Computed properties of Ta2WS6 (Cm)

The starting structure is that of Ta2MoS6 (Cm), with Mo replaced by W.

Method
VASP relaxed the cell in PBE+D3(BJ), with PBE PAW potentials (S, Ta_pv, W_sv), a 450 eV cutoff, Gaussian smearing of 0.1 eV.

Computing times, on virtual CPUs of a shared server
Method | k-points | One run
PBE+D3(BJ) (VASP) | 7×7×5 | 3.5 min on 2 CPUs
One run is the wall time to compute the 9-atom cell from scratch, at fixed geometry with those k-points, plus any analysis of its bands, orbitals and charges, which differs between methods.

The density of states is a broadened average over interpolated bands, and can be 20% or more from the value at the Fermi level itself. The formation energy's elemental references include the S8 molecule.

Structure
data_Ta2WS6
_symmetry_space_group_name_H-M 'Cm'
_symmetry_Int_Tables_number 8
_cell_length_a 5.64
_cell_length_b 9.77
_cell_length_c 6.219
_cell_angle_alpha 90
_cell_angle_beta 107.63
_cell_angle_gamma 90
loop_
_atom_site_label
_atom_site_fract_x
_atom_site_fract_y
_atom_site_fract_z
S1 0.4185 0.1639 0.7635
S2 0.927 0 0.7633
S3 0.7514 0 0.2362
S4 0.2422 0.1638 0.2362
Ta1 0.1666 0.3334 0.5002
W1 0.167 0 0.5004

Properties
Method | Formation energy (eV/atom) | Volume per atom (Å³) | Density of states at E_F (states/eV per atom)
PBE+D3(BJ) | −1.085 | 18.14 | 0.53

It has no band gap in PBE+D3(BJ), and the states at the Fermi level are mainly Ta d, W d and S p.